Hf5Ti3Ru2 (P1)

Hf5Ti3Ru2 was derived from Ti4Fe (I4/m) by replacing Fe by Ru, then replacing 62.5% of the Ti by Hf in an ordered pattern.

VASP relaxed the cell in r2SCAN, with PBE PAW potentials (Ti_sv, Ru_pv, Hf_pv), a 450 eV cutoff, Gaussian smearing of 0.1 eV. That geometry also served for the hybrid HSE06 (VASP). A copy was also relaxed with PBEsol (Quantum ESPRESSO) and the machine-learned potential PET-MAD-S 1.6.

Computing times, on virtual CPUs of a shared Intel Xeon server
Method | k-points | One run
r2SCAN (VASP) | 6×6×6 | not given
r2SCAN (GPAW) | 6×6×6 | 10 min on 8 CPUs
PBEsol (Quantum ESPRESSO) | 6×6×6 | not given
OFR2 (VASP) | 6×6×6 | not given
HSE06 (VASP) | 6×6×6 | not given
PET-MAD-S 1.6 | n/a | under 1 s on 1 CPU
One run is the wall time to compute the 10-atom cell from scratch, at fixed geometry with those k-points, plus any analysis of its bands, orbitals and charges, which differs between methods. HSE06 (VASP) takes its exact exchange from every second k-point along each axis.

HSE06 tends to make a metal's bands too wide and its moments too large, so a GGA is often nearer to measurement. The density of states is a broadened average over interpolated bands, and can be 20% or more from the value at the Fermi level itself.

Property | r2SCAN | HSE06 | PBEsol | PET-MAD-S 1.6
Formation energy (eV/atom) | −0.295 | n/a | −0.259 | −0.306
Volume per atom (Å³) | 18.51 | n/a | 17.98 | 18.57
Bulk modulus (GPa) | n/a | n/a | n/a | 119
Density of states within 0.4 eV of E_F (states/eV per atom) | 1.03 | 0.79 | 1.10 | n/a

It has no band gap in r2SCAN, and the states at the Fermi level are mainly Ti d and Hf d. It has none in HSE06 either.

At 0 K, PET-MAD-S 1.6 finds no imaginary vibration in a supercell of 80 atoms. Its r2SCAN energy of mixing from Ti4Ru and Hf4Ru in the I4/m structure is +28 meV/atom.

The crystal is triclinic, P1 (No. 1), with a = 5.567 Å, b = 5.643 Å, c = 6.408 Å, α = 73.8°, β = 73.3°, γ = 84.2°. Its sites are Hf (0.355, 0.180, 0.114), (0.643, 0.819, 0.388), (0.203, 0.630, 0.794), (0.797, 0.377, 0.208), (0.803, 0.372, 0.703); Ti (0.355, 0.184, 0.617), (0.642, 0.818, 0.881), (0.200, 0.626, 0.293); Ru (0.999, 0.999, 0.997), (0.003, 0.995, 0.504).